Tetragonal HfMo8 from first principles

HfMo8 was modelled from TiMo8 (I4/mmm) by replacing Ti by Hf.

The DFT code relaxed the cell in r2SCAN, with the DFT code's soft PAW datasets, plane waves to 500 eV, Gaussian smearing of 0.1 eV. A copy was also relaxed with the hybrid HSE06, PBEsol and the machine-learned potential PET-OMat-S.

Computing times, on virtual CPUs of a shared AMD EPYC server
Method | k-points | One run
r2SCAN | 10×10×10 | 2.1 min on 1 CPU
PBEsol | 10×10×10 | 71 s on 1 CPU
r2SCAN (second run) | 10×10×10 | 59 s on 1 CPU
HISS | 10×10×10 | 55 s on 16 CPUs
HSE06 | 10×10×10 | 46 s on 16 CPUs
PET-OMat-S | n/a | under 1 s on 1 CPU
One run is the wall time to compute the 9-atom cell from scratch, at fixed geometry with those k-points, plus any analysis of its bands, orbitals and charges, which differs between methods.

HSE06 tends to make a metal's bands too wide and its moments too large, so a GGA is often nearer to measurement. The density of states is a broadened average over interpolated bands, and can be 20% or more from the value at the Fermi level itself.

The crystal is tetragonal (I4/mmm). Its primitive cell in POSCAR format:
HfMo8
1.0
0 0 -3.178
4.7798 -4.7798 -1.589
-4.7798 -4.7798 1.589
Hf Mo
1 8
Direct
0 0 0
0.6721 0 0.3442
0.3279 0 0.6558
0.3279 0.3442 0
0.6721 0.6558 0
0.6649 0.3351 0.6649
0.3351 0.6649 0.3351
0 0.6649 0.6649
0 0.3351 0.3351

Property | r2SCAN | HSE06 | PBEsol | PET-OMat-S
Formation energy (eV/atom) | −0.047 | −0.030 | −0.050 | −0.046
Volume per atom (Å³) | 16.14 | 15.94 | 15.79 | 16.28
Bulk modulus (GPa) | 244 | n/a | 252 | 226
Density of states at E_F (states/eV per atom) | 0.48 | 0.37 | 0.52 | n/a
Shear modulus (GPa) | 114 | n/a | 114 | 97
Debye temperature from elasticity (K) | 428 | n/a | 425 | 395
Highest phonon at Γ (cm⁻¹) | n/a | n/a | 279 | 266

It has no band gap in r2SCAN, and the states at the Fermi level are mainly Mo d. It has none in HISS or HSE06 either.

At 0 K, PBEsol finds no imaginary vibration at the zone centre.